Relaxed structures: Nb3Ir4Zn

Films of Nb3Ir4Zn with (110) faces were cut to different thicknesses. Each has the bulk's composition, and bare surfaces. The in-plane lattice was held at the bulk's, and all atoms relaxed.

Nb3Ir4Zn (P4/mmm), relaxed in PBEsol:
{"group": "P4/mmm", "cell": {"a": 2.866, "c": 14.68}, "sites": [["Ir", "2h", 0.5, 0.5, 0.1295], ["Ir", "2h", 0.5, 0.5, 0.3853], ["Nb", "1a", 0, 0, 0], ["Nb", "2g", 0, 0, 0.261], ["Zn", "1b", 0, 0, 0.5]]}

Nb3Ir4Zn (P4/mmm), relaxed in r2SCAN+D3(BJ)-ATM:
{"group": "P4/mmm", "cell": {"a": 2.883, "c": 14.649}, "sites": [["Ir", "2h", 0.5, 0.5, 0.1298], ["Ir", "2h", 0.5, 0.5, 0.3862], ["Nb", "1a", 0, 0, 0], ["Nb", "2g", 0, 0, 0.2618], ["Zn", "1b", 0, 0, 0.5]]}

The (110) surface of Nb3Ir4Zn (P4/mmm), 4.0 Å film, relaxed in r2SCAN:
16
Lattice="14.6821 0 0 0 4.0858 0 0 0 15.0221" pbc="T T F"
Nb 0 2.043 6.256
Nb 3.504 2.043 6.362
Nb 11.178 2.043 6.362
Ir 1.601 0 6.59
Ir 4.976 0 6.557
Ir 9.706 0 6.557
Ir 13.081 0 6.59
Zn 7.341 2.043 6.822
Zn 7.341 0 8.2
Ir 1.601 2.043 8.432
Ir 13.081 2.043 8.432
Ir 4.976 2.043 8.465
Ir 9.706 2.043 8.465
Nb 3.504 0 8.66
Nb 11.178 0 8.66
Nb 0 0 8.766

The (110) surface of Nb3Ir4Zn (P4/mmm), 4.0 Å film, relaxed in PBEsol:
16
Lattice="14.6808 0 0 0 4.0541 0 0 0 15.0221" pbc="T T F"
Nb 0 2.027 6.267
Nb 3.515 2.027 6.374
Nb 11.166 2.027 6.374
Ir 1.607 0 6.598
Ir 5.004 0 6.566
Ir 9.677 0 6.566
Ir 13.074 0 6.598
Zn 7.34 2.027 6.796
Zn 7.34 0 8.226
Ir 1.607 2.027 8.424
Ir 13.074 2.027 8.424
Ir 5.004 2.027 8.456
Ir 9.677 2.027 8.456
Nb 3.515 0 8.648
Nb 11.166 0 8.648
Nb 0 0 8.755

The (110) surface of Nb3Ir4Zn (P4/mmm), 6.1 Å film, relaxed in r2SCAN:
24
Lattice="14.6821 0 0 0 4.0858 0 0 0 17.0441" pbc="T T F"
Zn 7.341 2.043 5.965
Nb 4.215 2.043 6.399
Nb 10.467 2.043 6.399
Ir 1.89 0 6.642
Ir 5.71 0 6.562
Ir 8.973 0 6.562
Ir 12.792 0 6.642
Nb 0 2.043 6.622
Nb 0 0 8.522
Nb 3.756 0 8.522
Zn 7.341 0 8.522
Nb 10.926 0 8.522
Ir 1.985 2.043 8.522
Ir 5.671 2.043 8.522
Ir 9.011 2.043 8.522
Ir 12.697 2.043 8.522
Ir 1.89 0 10.402
Ir 12.792 0 10.402
Nb 0 2.043 10.422
Ir 5.71 0 10.482
Ir 8.973 0 10.482
Nb 4.215 2.043 10.645
Nb 10.467 2.043 10.645
Zn 7.341 2.043 11.079

The (110) surface of Nb3Ir4Zn (P4/mmm), 6.1 Å film, relaxed in PBEsol:
24
Lattice="14.6808 0 0 0 4.0541 0 0 0 17.0441" pbc="T T F"
Zn 7.34 2.027 6.041
Nb 4.143 2.027 6.481
Nb 10.538 2.027 6.481
Ir 1.891 0 6.645
Ir 5.694 0 6.572
Ir 8.987 0 6.572
Ir 12.79 0 6.645
Nb 0 2.027 6.631
Nb 0 0 8.522
Nb 3.787 0 8.522
Zn 7.34 0 8.522
Nb 10.894 0 8.522
Ir 1.95 2.027 8.522
Ir 5.685 2.027 8.522
Ir 8.995 2.027 8.522
Ir 12.731 2.027 8.522
Ir 1.891 0 10.399
Ir 12.79 0 10.399
Nb 0 2.027 10.414
Ir 5.694 0 10.472
Ir 8.987 0 10.472
Nb 4.143 2.027 10.563
Nb 10.538 2.027 10.563
Zn 7.34 2.027 11.003

The (110) surface of Nb3Ir4Zn (P4/mmm), 8.1 Å film, relaxed in r2SCAN:
32
Lattice="14.6821 0 0 0 4.0858 0 0 0 19.0662" pbc="T T F"
Zn 7.341 2.043 6.062
Nb 4.133 2.043 6.429
Nb 10.549 2.043 6.429
Ir 5.722 0 6.54
Ir 8.96 0 6.54
Nb 0 2.043 6.524
Ir 1.841 0 6.643
Ir 12.841 0 6.643
Nb 3.828 0 8.498
Zn 7.341 0 8.537
Nb 10.854 0 8.498
Ir 1.932 2.043 8.513
Ir 5.662 2.043 8.507
Ir 9.02 2.043 8.507
Ir 12.75 2.043 8.513
Nb 0 0 8.562
Nb 0 2.043 10.504
Zn 7.341 2.043 10.529
Ir 1.932 0 10.554
Ir 5.662 0 10.559
Ir 9.02 0 10.559
Ir 12.75 0 10.554
Nb 3.828 2.043 10.568
Nb 10.854 2.043 10.568
Ir 1.841 2.043 12.423
Ir 12.841 2.043 12.423
Nb 0 0 12.543
Ir 5.722 2.043 12.526
Ir 8.96 2.043 12.526
Nb 4.133 0 12.637
Nb 10.549 0 12.637
Zn 7.341 0 13.004

The (110) surface of Nb3Ir4Zn (P4/mmm), 8.1 Å film, relaxed in PBEsol:
32
Lattice="14.6808 0 0 0 4.0541 0 0 0 19.0662" pbc="T T F"
Zn 7.34 2.027 6.138
Nb 4.072 2.027 6.497
Nb 10.609 2.027 6.497
Ir 5.688 0 6.562
Ir 8.993 0 6.562
Nb 0 2.027 6.566
Ir 1.853 0 6.653
Ir 12.828 0 6.653
Nb 3.825 0 8.528
Zn 7.34 0 8.523
Nb 10.856 0 8.528
Ir 1.927 2.027 8.519
Ir 5.672 2.027 8.522
Ir 9.009 2.027 8.522
Ir 12.754 2.027 8.519
Nb 0 0 8.568
Ir 1.927 0 10.547
Ir 5.672 0 10.544
Ir 9.009 0 10.544
Ir 12.754 0 10.547
Nb 0 2.027 10.498
Nb 3.825 2.027 10.538
Zn 7.34 2.027 10.544
Nb 10.856 2.027 10.538
Ir 1.853 2.027 12.413
Ir 12.828 2.027 12.413
Nb 0 0 12.5
Ir 5.688 2.027 12.504
Ir 8.993 2.027 12.504
Nb 4.072 0 12.569
Nb 10.609 0 12.569
Zn 7.34 0 12.928

The (110) surface of Nb3Ir4Zn (P4/mmm), 10.1 Å film, relaxed in r2SCAN:
40
Lattice="14.6821 0 0 0 4.0858 0 0 0 21.0883" pbc="T T F"
Zn 7.341 2.043 5.944
Nb 4.251 2.043 6.348
Nb 10.431 2.043 6.348
Ir 5.789 0 6.539
Ir 8.893 0 6.539
Ir 1.832 0 6.642
Ir 12.85 0 6.642
Nb 0 2.043 6.588
Nb 3.805 0 8.385
Nb 10.877 0 8.385
Ir 1.949 2.043 8.519
Ir 5.657 2.043 8.494
Ir 9.025 2.043 8.494
Ir 12.733 2.043 8.519
Nb 0 0 8.581
Zn 7.341 0 8.598
Ir 1.989 0 10.544
Ir 5.602 0 10.544
Ir 9.08 0 10.544
Ir 12.693 0 10.544
Nb 0 2.043 10.544
Nb 3.885 2.043 10.544
Zn 7.341 2.043 10.544
Nb 10.797 2.043 10.544
Nb 0 0 12.507
Zn 7.341 0 12.49
Ir 1.949 2.043 12.57
Ir 5.657 2.043 12.594
Ir 9.025 2.043 12.594
Ir 12.733 2.043 12.57
Nb 3.805 0 12.704
Nb 10.877 0 12.704
Ir 1.832 0 14.446
Ir 12.85 0 14.446
Ir 5.789 0 14.549
Ir 8.893 0 14.549
Nb 0 2.043 14.5
Nb 4.251 2.043 14.74
Nb 10.431 2.043 14.74
Zn 7.341 2.043 15.144

The (110) surface of Nb3Ir4Zn (P4/mmm), 10.1 Å film, relaxed in PBEsol:
40
Lattice="14.6808 0 0 0 4.0541 0 0 0 21.0883" pbc="T T F"
Zn 7.34 2.027 6.167
Nb 4.083 2.027 6.489
Nb 10.598 2.027 6.489
Ir 5.662 0 6.564
Ir 9.019 0 6.564
Nb 0 2.027 6.591
Ir 1.866 0 6.66
Ir 12.815 0 6.66
Nb 3.832 0 8.538
Zn 7.34 0 8.528
Nb 10.848 0 8.538
Ir 1.926 2.027 8.511
Ir 5.67 2.027 8.521
Ir 9.011 2.027 8.521
Ir 12.755 2.027 8.511
Nb 0 0 8.557
Ir 1.917 0 10.544
Ir 5.673 0 10.544
Ir 9.008 0 10.544
Ir 12.764 0 10.544
Nb 0 2.027 10.544
Nb 3.819 2.027 10.544
Zn 7.34 2.027 10.544
Nb 10.862 2.027 10.544
Nb 0 0 12.532
Nb 3.832 0 12.55
Nb 10.848 0 12.55
Zn 7.34 0 12.561
Ir 1.926 2.027 12.577
Ir 5.67 2.027 12.567
Ir 9.011 2.027 12.567
Ir 12.755 2.027 12.577
Ir 1.866 0 14.428
Ir 12.815 0 14.428
Ir 5.662 0 14.524
Ir 9.019 0 14.524
Nb 0 2.027 14.498
Nb 4.083 2.027 14.599
Nb 10.598 2.027 14.599
Zn 7.34 2.027 14.921

The (110) surface of Nb3Ir4Zn (P4/mmm), 10.1 Å film, relaxed in r2SCAN+D3(BJ)-ATM:
40
Lattice="14.648 0 0 0 4.0776 0 0 0 21.0883" pbc="T T F"
Zn 7.324 2.039 6.031
Nb 4.168 2.039 6.402
Nb 10.48 2.039 6.402
Ir 5.722 0 6.54
Ir 8.926 0 6.54
Ir 1.847 0 6.648
Ir 12.801 0 6.648
Nb 0 2.039 6.576
Nb 3.822 0 8.466
Nb 10.826 0 8.466
Ir 1.934 2.039 8.515
Ir 5.663 2.039 8.501
Ir 8.985 2.039 8.501
Ir 12.714 2.039 8.515
Nb 0 0 8.569
Zn 7.324 0 8.558
Ir 1.949 0 10.544
Ir 5.639 0 10.544
Ir 9.009 0 10.544
Ir 12.699 0 10.544
Nb 0 2.039 10.544
Nb 3.848 2.039 10.544
Zn 7.324 2.039 10.544
Nb 10.8 2.039 10.544
Nb 0 0 12.519
Zn 7.324 0 12.53
Nb 3.822 0 12.622
Nb 10.826 0 12.622
Ir 1.934 2.039 12.573
Ir 5.663 2.039 12.587
Ir 8.985 2.039 12.587
Ir 12.714 2.039 12.573
Ir 1.847 0 14.441
Ir 12.801 0 14.441
Ir 5.722 0 14.548
Ir 8.926 0 14.548
Nb 0 2.039 14.512
Nb 4.168 2.039 14.686
Nb 10.48 2.039 14.686
Zn 7.324 2.039 15.057
